Relaxed structures: InGaAl4N6

One point defect at a time was put into InGaAl4N6: N vacancy (site 2 of 6); In-on-Al antisite (site 1 of 4); Al vacancy (site 2 of 4). The perfect cell has 36 atoms. Its lattice was held, and the atoms relaxed.

InGaAl4N6 (P3m1), relaxed in PBEsol (VASP):
{"group": "P3m1", "cell": {"a": 3.186, "c": 15.565}, "sites": [["Al", "1b", "1/3", "2/3", 0.0056], ["Al", "1c", "2/3", "1/3", 0.1643], ["Al", "1c", "2/3", "1/3", 0.4898], ["Al", "1c", "2/3", "1/3", 0.8468], ["Ga", "1b", "1/3", "2/3", 0.3278], ["In", "1b", "1/3", "2/3", 0.6701], ["N", "1b", "1/3", "2/3", 0.1272], ["N", "1b", "1/3", "2/3", 0.4534], ["N", "1b", "1/3", "2/3", 0.8105], ["N", "1c", "2/3", "1/3", 0.286], ["N", "1c", "2/3", "1/3", 0.6102], ["N", "1c", "2/3", "1/3", 0.9685]]}

A neutral N vacancy (site 2 of 6) in InGaAl4N6 (P3m1), 36-atom cell, spin-polarized, relaxed in PBEsol (VASP):
{"group": "P31m", "cell": {"a": 5.518, "c": 15.565}, "sites": [["Al", "1a", 0, 0, 0.9921], ["Al", "2b", "1/3", "2/3", 0.9956], ["Al", "3c", 0, 0.6592, 0.8369], ["Al", "3c", 0, 0.6665, 0.5101], ["Al", "3c", 0, 0.6683, 0.1525], ["Ga", "1a", 0, 0, 0.6723], ["Ga", "2b", "1/3", "2/3", 0.673], ["In", "1a", 0, 0, 0.3298], ["In", "2b", "1/3", "2/3", 0.3289], ["N", "1a", 0, 0, 0.1875], ["N", "1a", 0, 0, 0.548], ["N", "2b", "1/3", "2/3", 0.1857], ["N", "2b", "1/3", "2/3", 0.5486], ["N", "2b", "1/3", "2/3", 0.8739], ["N", "3c", 0, 0.6659, 0.3906], ["N", "3c", 0, 0.6684, 0.7163], ["N", "3c", 0, 0.6686, 0.0289]]}

A neutral In-on-Al antisite (site 1 of 4) in InGaAl4N6 (P3m1), 36-atom cell, relaxed in PBEsol (VASP):
{"group": "P31m", "cell": {"a": 5.518, "c": 15.565}, "sites": [["Al", "1a", 0, 0, 0.1532], ["Al", "1a", 0, 0, 0.5106], ["Al", "2b", "1/3", "2/3", 0.156], ["Al", "2b", "1/3", "2/3", 0.5074], ["Al", "2b", "1/3", "2/3", 0.8359], ["Al", "3c", 0, 0.3399, 0.9978], ["Ga", "3c", 0, 0.3389, 0.6686], ["In", "1a", 0, 0, 0.8365], ["In", "3c", 0, 0.3311, 0.3298], ["N", "1a", 0, 0, 0.0308], ["N", "1a", 0, 0, 0.3907], ["N", "1a", 0, 0, 0.7007], ["N", "2b", "1/3", "2/3", 0.0359], ["N", "2b", "1/3", "2/3", 0.3879], ["N", "2b", "1/3", "2/3", 0.7135], ["N", "3c", 0, 0.3318, 0.1905], ["N", "3c", 0, 0.3368, 0.5438], ["N", "3c", 0, 0.3666, 0.8775]]}

A neutral Al vacancy (site 2 of 4) in InGaAl4N6 (P3m1), 36-atom cell, spin-polarized, relaxed in PBEsol (VASP):
{"group": "P31m", "cell": {"a": 5.518, "c": 15.565}, "sites": [["Al", "1a", 0, 0, 0.1524], ["Al", "1a", 0, 0, 0.8351], ["Al", "2b", "1/3", "2/3", 0.1519], ["Al", "2b", "1/3", "2/3", 0.5056], ["Al", "2b", "1/3", "2/3", 0.8374], ["Al", "3c", 0, 0.3324, 0.9943], ["Ga", "3c", 0, 0.3365, 0.6734], ["In", "3c", 0, 0.3239, 0.3278], ["N", "1a", 0, 0, 0.0315], ["N", "1a", 0, 0, 0.394], ["N", "1a", 0, 0, 0.7121], ["N", "2b", "1/3", "2/3", 0.0307], ["N", "2b", "1/3", "2/3", 0.3855], ["N", "2b", "1/3", "2/3", 0.7172], ["N", "3c", 0, 0.3317, 0.8734], ["N", "3c", 0, 0.3344, 0.1879], ["N", "3c", 0, 0.3912, 0.5525]]}
